PtNi2Ge3 (P4/mmm)

This crystal was modelled from PtNi2Al3 (P4/mmm) by replacing Al by Ge.

Method
We optimised the atoms and lattice with plane-wave r2SCAN in our DFT code, keeping the symmetry. We then ran RPA@r2SCAN (VASP) on the result. For comparison we relaxed it with the hybrid HSE06 (our DFT code) and PBEsol (our DFT code).

Computing times, on virtual CPUs of a shared AMD EPYC server
Method | k-points | One run
r2SCAN (our DFT code) | 12×12×4 | 47 s on 1 CPU
r2SCAN (VASP) | 12×12×4 | not given
PBEsol (our DFT code) | 12×12×4 | 29 s on 1 CPU
r2SCAN+rVV10 (our DFT code) | 12×12×4 | 32 s on 1 CPU
HSEsol (our DFT code) | 10×10×3 | 60 s on 4 CPUs
HSE06 (our DFT code) | 10×10×3 | 68 s on 4 CPUs
RPA@r2SCAN (VASP) | n/a | not given
One run is the wall time to compute the 6-atom cell from scratch, at fixed geometry with those k-points, plus any analysis of its bands, orbitals and charges, which differs between methods. The RPA's time for a cell covers about twenty starts of its program, on the primitive cell and several k-meshes, which count as one run.

A machine-learned potential finds that this structure, once disturbed, distorts and gains at least 153 meV per atom. The properties listed below are for a state with no moment on Ni. The RPA's numerical error is about 5 meV per atom in a crystal with a clear gap and 15 in one without, or at times three times that, so it doesn't resolve smaller differences. Its formation energies count from magnetic elements whose own energies can be 0.1 to 0.2 eV per atom off. HSE06 tends to make a metal's bands too wide and its moments too large, so a GGA is often nearer to measurement. The density of states is a broadened average over interpolated bands, and can be 20% or more from the value at the Fermi level itself.

Structure
The crystal is tetragonal (P4/mmm). Its primitive cell in fractional coordinates:
a, b, c = 2.99, 2.99, 9.199 Å; α, β, γ = 90°, 90°, 90°
Ge 0.5 0.5 0.5
Ge 0.5 0.5 0.1855
Ge 0.5 0.5 0.8145
Ni 0 0 0.3499
Ni 0 0 0.6501
Pt 0 0 0

Properties
Formation energy (eV/atom): r2SCAN gives 0.036, HSE06 gives −0.091, PBEsol gives −0.119, RPA@r2SCAN gives 0.015
Volume per atom (Å³): r2SCAN gives 13.71, HSE06 gives 13.62, PBEsol gives 13.58
Bulk modulus (GPa): PBEsol gives 155
Density of states at E_F (states/eV per atom): r2SCAN gives 0.45, HSE06 gives 0.30, PBEsol gives 0.50
Highest phonon at Γ (cm⁻¹): r2SCAN gives 190, HSE06 gives 193, PBEsol gives 197

It has no band gap in r2SCAN. It has none in HSEsol or HSE06 either.

Stability
At 0 K, r2SCAN finds no imaginary vibration at the zone centre, though HSE06 finds almost no stiffness against one strain. In r2SCAN it is unstable against its elements.